Crystal record: Sr2LaCr3O8 (P4/mmm)

The starting structure is that of Sr2YFe3O8 (P4/mmm), with Fe replaced by Cr, and Y replaced by La.

VASP relaxed the atoms and the lattice in PBE+U, with PBE PAW potentials (O, Cr_pv, Sr_sv, La), a 520 eV cutoff, Gaussian smearing of 0.05 eV, U = 3.7 eV on Cr d and 4×4×4 k-points along the computed cell's own vectors. r2SCAN was run once at that geometry, with no U, from the same starting spins. Its potential for Cr has the 3p shell in the core. The spins are collinear and spin–orbit coupling is left out, so no moment has an orbital part. An atom's moment is the part within a sphere round it, so the atoms' moments needn't add up to the cell's. In a test, such moments on V to Ni lay typically 0.2 to 0.4 μB from measured ordered moments. In a test, a search of spin orders like the one below ended with antiparallel spins for three in four known antiferromagnets, and with parallel ones for seven in eight ferromagnets.

Computing times, on virtual CPUs of a shared Intel Xeon server
Method | k-points | Work | Runs | Total CPU time
PBE+U (VASP) | 4×4×4 | 1 cell of 28 atoms, relaxed | 9 | 7.3 h
r2SCAN (VASP) | 4×4×4 | 1 cell of 28 atoms, fixed geometry | 1 | 82 min
A total includes any relaxation, mostly from another method's geometry, and further runs for band edges, spin states, other properties or references, whose cells and meshes can differ.

In a metal, r2SCAN tends to overstate moments. The PBE+U formation energy is against the pure elements, each relaxed by the same method but with no U on Cr. It includes the fitted corrections of Wang et al. (2021) that the Materials Project uses: −0.687 eV for each O and −1.999 eV for each Cr. In a test on known compounds, such values lay typically 0.05 eV per atom from measured enthalpies, and over 0.18 in one case of ten. It doesn't show whether the crystal is stable against other compounds.

The crystal is tetragonal (P4/mmm). Its 28-atom cell in JSON:
{"lattice_angstrom": [[-3.9563, -3.9563, 0.0], [-3.9563, 3.9563, 0.0], [-3.9563, 0.0, -11.8465]], "species": ["O", "O", "O", "O", "O", "O", "O", "O", "O", "O", "O", "O", "O", "O", "O", "O", "Cr", "Cr", "Cr", "Cr", "Cr", "Cr", "Sr", "Sr", "Sr", "Sr", "La", "La"], "fractional": [[0.0869, 0.0869, 0.8262], [0.4131, 0.4131, 0.1738], [0.9347, 0.4347, 0.6307], [0.0653, 0.5653, 0.3693], [0.9347, 0.9347, 0.6307], [0.0653, 0.0653, 0.3693], [0.75, 0.25, 0.0], [0.75, 0.75, 0.0], [0.5869, 0.5869, 0.8262], [0.9131, 0.9131, 0.1738], [0.4347, 0.9347, 0.6307], [0.5653, 0.0653, 0.3693], [0.4347, 0.4347, 0.6307], [0.5653, 0.5653, 0.3693], [0.25, 0.75, 0.0], [0.25, 0.25, 0.0], [0.1657, 0.1657, 0.6685], [0.3343, 0.3343, 0.3315], [0.0, 0.0, 0.0], [0.6657, 0.6657, 0.6685], [0.8343, 0.8343, 0.3315], [0.5, 0.5, 0.0], [0.574, 0.074, 0.8521], [0.926, 0.426, 0.1479], [0.074, 0.574, 0.8521], [0.426, 0.926, 0.1479], [0.75, 0.25, 0.5], [0.25, 0.75, 0.5]]}

Spin moments in μB, in the same order of atoms:
PBE+U: 0.04 −0.04 0.00 0.00 0.00 0.00 0.00 0.00 −0.04 0.04 0.00 0.00 0.00 0.00 0.00 0.00 2.83 −2.83 −2.84 −2.83 2.83 2.84 0.00 0.00 0.00 0.00 0.00 0.00
r2SCAN: 0.06 −0.06 0.00 0.00 0.00 0.00 0.00 0.00 −0.06 0.06 0.00 0.00 0.00 0.00 0.00 0.00 2.70 −2.70 −2.69 −2.70 2.70 2.69 0.00 0.00 0.00 0.00 0.00 0.00

Net spin moment of the 28-atom cell: PBE+U gives 0.00 μB, r2SCAN gives 0.00 μB
Formation energy: PBE+U gives −2.798 eV/atom
Volume: PBE+U gives 13.24 Å³ per atom

In PBE+U the state given has antiparallel spins that cancel, and no gap or one of under 0.1 eV. Its spins started with sizes of 4 μB on Cr. The cell was doubled to hold this order. The crystal was first relaxed from a start with parallel spins, and two other patterns of signs were then tried at that geometry. The lower lay 26 meV per atom of Cr below the first state, so it was relaxed in its turn and is the one given. The first had parallel spins, with a net moment of 18.00 μB for this cell. An order that wasn't tried may lie lower. The relaxation kept the symmetry of the atoms and their starting spins. Any distortions of under 0.02 Å were then averaged out.